Ag2SeTe (R-3m)

Ag2SeTe was derived from Ag2SeS (C2/m; itself made from NaS by substitution) by replacing S by Te.

PBEsol: plane-wave DFT (Quantum ESPRESSO), gave the structure
PET-OMat-S: machine-learned potential, relaxed for itself
PBE: plane-wave DFT (VASP), relaxed for itself

Computing times, on virtual CPUs of a shared server
Method | k-points | One run
PBEsol (Quantum ESPRESSO) | 12×12×12 | 3.3 min on 8 CPUs
PBE (VASP) | 12×12×12 | not given
r2SCAN (GPAW) | 12×12×12 | not given
PET-OMat-S | n/a | under 1 s on 1 CPU
One run is the wall time to compute the 4-atom cell from scratch, at fixed geometry with those k-points, plus any analysis of its bands, orbitals and charges, which differs between methods.

A machine-learned potential finds that this structure, once disturbed, distorts and gains at least 21 meV per atom. The density of states is a broadened average over interpolated bands, and can be 20% or more from the value at the Fermi level itself. The Fermi velocity is from interpolated bands, which at times puts it 10 to 20% too low.

The crystal is trigonal (R-3m). Its primitive cell in POSCAR format:
Ag2SeTe
1.0
3.3939 -1.9631 0.2055
3.3939 1.9631 0.2055
-2.6532 0 6.3136
Te Se Ag
1 1 2
Direct
0 0 0.5
0.5 0.5 0
0.7558 0.7558 0.7673
0.2442 0.2442 0.2327

At 0 K, PET-OMat-S finds it unstable, with imaginary vibration at the zone centre (down to 29i cm⁻¹).

Formation energy (eV/atom): PBEsol gives −0.019, PET-OMat-S gives −0.016, PBE gives −0.014
Volume per atom (Å³): PBEsol gives 21.57, PET-OMat-S gives 22.95, PBE gives 22.94
Bulk modulus (GPa): PET-OMat-S gives 64
Density of states at E_F (states/eV per atom): PBEsol gives 0.47, PBE gives 0.52
Mean Fermi velocity (10⁵ m/s): PBEsol gives 8.0, PBE gives 7.3

It has no band gap in PBEsol.